Relaxed structures: Hf

The outermost plane of Hf on both faces of a (11-20) film of Hf was replaced by Sc, Zr or Nb. The film has 12 atoms in its cell. They relaxed, at the in-plane lattice that an earlier step gave it.

A (11-20) film of Hf, about 10 Å thick, relaxed in PBE (GPAW):
12
Lattice="5.0628 0 0 0 5.5553 0 0 0 21.003" pbc="T T F"
Hf 3.797 1.051 6.632
Hf 1.266 4.504 6.632
Hf 1.266 1.881 8.125
Hf 3.797 3.674 8.125
Hf 3.797 0.944 9.7
Hf 1.266 4.611 9.7
Hf 1.266 1.834 11.303
Hf 3.797 3.722 11.303
Hf 3.797 0.897 12.878
Hf 1.266 4.658 12.878
Hf 1.266 1.727 14.371
Hf 3.797 3.829 14.371

A (11-20) film of Hf, about 10 Å thick, with Sc for the outermost Hf, relaxed in PBE (GPAW):
12
Lattice="5.0628 0 0 0 5.5553 0 0 0 20.7393" pbc="T T F"
Sc 3.797 1.228 6.369
Sc 1.266 4.328 6.369
Hf 1.266 1.817 8.051
Hf 3.797 3.739 8.051
Hf 3.797 0.945 9.568
Hf 1.266 4.61 9.568
Hf 1.266 1.833 11.171
Hf 3.797 3.723 11.171
Hf 3.797 0.961 12.688
Hf 1.266 4.594 12.688
Sc 1.266 1.55 14.37
Sc 3.797 4.005 14.37

A (11-20) film of Hf, about 10 Å thick, with Zr for the outermost Hf, relaxed in PBE (GPAW):
12
Lattice="5.0628 0 0 0 5.5553 0 0 0 20.7393" pbc="T T F"
Zr 3.797 1.065 6.469
Zr 1.266 4.49 6.469
Hf 1.266 1.885 8.008
Hf 3.797 3.67 8.008
Hf 3.797 0.934 9.575
Hf 1.266 4.621 9.575
Hf 1.266 1.843 11.165
Hf 3.797 3.712 11.165
Hf 3.797 0.892 12.731
Hf 1.266 4.663 12.731
Zr 1.266 1.713 14.27
Zr 3.797 3.842 14.27

A (11-20) film of Hf, about 10 Å thick, with Nb for the outermost Hf, relaxed in PBE (GPAW):
12
Lattice="5.0628 0 0 0 5.5553 0 0 0 20.7393" pbc="T T F"
Nb 3.797 0.837 6.759
Nb 1.266 4.718 6.759
Hf 1.266 1.913 7.964
Hf 3.797 3.642 7.964
Hf 3.797 0.911 9.579
Hf 1.266 4.644 9.579
Hf 1.266 1.866 11.161
Hf 3.797 3.689 11.161
Hf 3.797 0.864 12.776
Hf 1.266 4.691 12.776
Nb 1.266 1.94 13.98
Nb 3.797 3.615 13.98
